Relaxed structures: NaTe

In NaTe, a fraction x of the Na atoms was replaced by Cs. Every composition used one cell of 16 atoms with 8 of these sites, and the atoms and the lattice relaxed.

NaTe (Pbam), relaxed in PBEsol (VASP):
{"group": "Pbam", "cell": {"a": 4.803, "b": 10.431, "c": 4.415}, "sites": [["Na", "4g", 0.1851, 0.1313, 0], ["Te", "4h", 0.1679, 0.3821, 0.5]]}

NaTe (Pbam), relaxed in SG4 (VASP):
{"group": "Pbam", "cell": {"a": 4.792, "b": 10.359, "c": 4.417}, "sites": [["Na", "4g", 0.1871, 0.1309, 0], ["Te", "4h", 0.1701, 0.3818, 0.5]]}

Cs3Na5Te8 (Cm), unstable to distortion according to a learned potential, relaxed in SG4 (VASP) (doubtful: the cells may differ in a second way, such as a distortion that only some of them made, so their differences needn't come from the stated change):
{"group": "Cm", "cell": {"a": 13.319, "b": 9.534, "c": 9.379, "beta": 93.0}, "sites": [["Cs", "2a", 0.1227, 0.5, 0.121], ["Cs", "2a", 0.1283, 0, 0.1249], ["Cs", "2a", 0.1315, 0.5, 0.6203], ["Na", "2a", 0.0967, 0, 0.633], ["Na", "2a", 0.3716, 0.5, 0.3731], ["Na", "2a", 0.3736, 0.5, 0.8806], ["Na", "2a", 0.376, 0, 0.3865], ["Na", "2a", 0.3796, 0, 0.8616], ["Te", "4b", 0.026, 0.2387, 0.385], ["Te", "4b", 0.2282, 0.2389, 0.8617], ["Te", "4b", 0.3753, 0.2489, 0.1256], ["Te", "4b", 0.3805, 0.2542, 0.6272]]}

Cs5Na3Te8 (Cm), relaxed in SG4 (VASP) (doubtful: the cells may differ in a second way, such as a distortion that only some of them made, so their differences needn't come from the stated change):
{"group": "Cm", "cell": {"a": 13.263, "b": 9.848, "c": 9.835, "beta": 90.0}, "sites": [["Cs", "2a", 0.1225, 0.5, 0.8793], ["Cs", "2a", 0.1243, 0.5, 0.3711], ["Cs", "2a", 0.134, 0, 0.3933], ["Cs", "2a", 0.1349, 0, 0.8559], ["Cs", "2a", 0.4302, 0.5, 0.1245], ["Na", "2a", 0.3692, 0, 0.1271], ["Na", "2a", 0.372, 0.5, 0.6287], ["Na", "2a", 0.3731, 0, 0.6235], ["Te", "4b", 0.0089, 0.2524, 0.6246], ["Te", "4b", 0.2273, 0.2432, 0.1245], ["Te", "4b", 0.3668, 0.2401, 0.8687], ["Te", "4b", 0.3669, 0.2402, 0.3806]]}

Cs7NaTe8 (Cm), relaxed in SG4 (VASP):
{"group": "Cm", "cell": {"a": 12.249, "b": 9.967, "c": 10.963, "beta": 92.44}, "sites": [["Cs", "2a", 0.1013, 0.5, 0.1486], ["Cs", "2a", 0.1074, 0, 0.1271], ["Cs", "2a", 0.1488, 0, 0.6407], ["Cs", "2a", 0.15, 0.5, 0.6175], ["Cs", "2a", 0.3194, 0, 0.3697], ["Cs", "2a", 0.4175, 0.5, 0.8657], ["Cs", "2a", 0.4223, 0, 0.8686], ["Na", "2a", 0.3748, 0.5, 0.3413], ["Te", "4b", 0.032, 0.2385, 0.3888], ["Te", "4b", 0.199, 0.2551, 0.906], ["Te", "4b", 0.3425, 0.2588, 0.1195], ["Te", "4b", 0.4057, 0.2596, 0.5962]]}

CsTe (Pbam), relaxed in PBEsol (VASP):
{"group": "Pbam", "cell": {"a": 6.03, "b": 11.396, "c": 4.974}, "sites": [["Cs", "4g", 0.1689, 0.1366, 0], ["Te", "4h", 0.1381, 0.401, 0.5]]}

CsTe (Pbam), relaxed in SG4 (VASP):
{"group": "Pbam", "cell": {"a": 6.047, "b": 11.421, "c": 4.974}, "sites": [["Cs", "4g", 0.1711, 0.1364, 0], ["Te", "4h", 0.1381, 0.4017, 0.5]]}
